Relaxed structures: GeSc2Se4

In GeSc2Se4, every Sc atom was replaced by In or Bi. Each began in the structure of GeSc2Se4, and the atoms and the lattice relaxed within its symmetry.

GeSc2Se4 (R3m), relaxed in vdW-DF3-opt2 (Quantum ESPRESSO):
{"group": "R3m", "cell": {"a": 3.808, "c": 40.148}, "sites": [["Ge", "3a", 0, 0, 0.9917], ["Sc", "3a", 0, 0, 0.5134], ["Sc", "3a", 0, 0, 0.7591], ["Se", "3a", 0, 0, 0.1356], ["Se", "3a", 0, 0, 0.3903], ["Se", "3a", 0, 0, 0.6239], ["Se", "3a", 0, 0, 0.8809]]}

GeSc2Se4 (R3m), relaxed in LDA (CP2K):
{"group": "R3m", "cell": {"a": 3.739, "c": 38.896}, "sites": [["Ge", "3a", 0, 0, 0.0068], ["Sc", "3a", 0, 0, 0.2414], ["Sc", "3a", 0, 0, 0.4867], ["Se", "3a", 0, 0, 0.118], ["Se", "3a", 0, 0, 0.3752], ["Se", "3a", 0, 0, 0.612], ["Se", "3a", 0, 0, 0.8649]]}

GeBi2Se4 (R3m), relaxed in r2SCAN+rVV10 (our DFT code):
{"group": "R3m", "cell": {"a": 4.057, "c": 40.913}, "sites": [["Bi", "3a", 0, 0, 0.5165], ["Bi", "3a", 0, 0, 0.7534], ["Ge", "3a", 0, 0, 0.9927], ["Se", "3a", 0, 0, 0.1341], ["Se", "3a", 0, 0, 0.3803], ["Se", "3a", 0, 0, 0.6293], ["Se", "3a", 0, 0, 0.8886]]}

GeBi2Se4 (R3m), relaxed in rVV10 (our DFT code):
{"group": "R3m", "cell": {"a": 4.145, "c": 41.036}, "sites": [["Bi", "3a", 0, 0, 0.5176], ["Bi", "3a", 0, 0, 0.7536], ["Ge", "3a", 0, 0, 0.9916], ["Se", "3a", 0, 0, 0.1345], ["Se", "3a", 0, 0, 0.3799], ["Se", "3a", 0, 0, 0.6275], ["Se", "3a", 0, 0, 0.8901]]}

GeBi2Se4 (R3m), relaxed in vdW-DF3-opt2 (Quantum ESPRESSO):
{"group": "R3m", "cell": {"a": 4.077, "c": 40.558}, "sites": [["Bi", "3a", 0, 0, 0.5171], ["Bi", "3a", 0, 0, 0.7532], ["Ge", "3a", 0, 0, 0.9928], ["Se", "3a", 0, 0, 0.1341], ["Se", "3a", 0, 0, 0.3791], ["Se", "3a", 0, 0, 0.6286], ["Se", "3a", 0, 0, 0.89]]}

GeBi2Se4 (R3m), relaxed in LDA (CP2K):
{"group": "R3m", "cell": {"a": 4.013, "c": 39.488}, "sites": [["Bi", "3a", 0, 0, 0.2475], ["Bi", "3a", 0, 0, 0.4825], ["Ge", "3a", 0, 0, 0.0065], ["Se", "3a", 0, 0, 0.1086], ["Se", "3a", 0, 0, 0.3713], ["Se", "3a", 0, 0, 0.6228], ["Se", "3a", 0, 0, 0.8659]]}
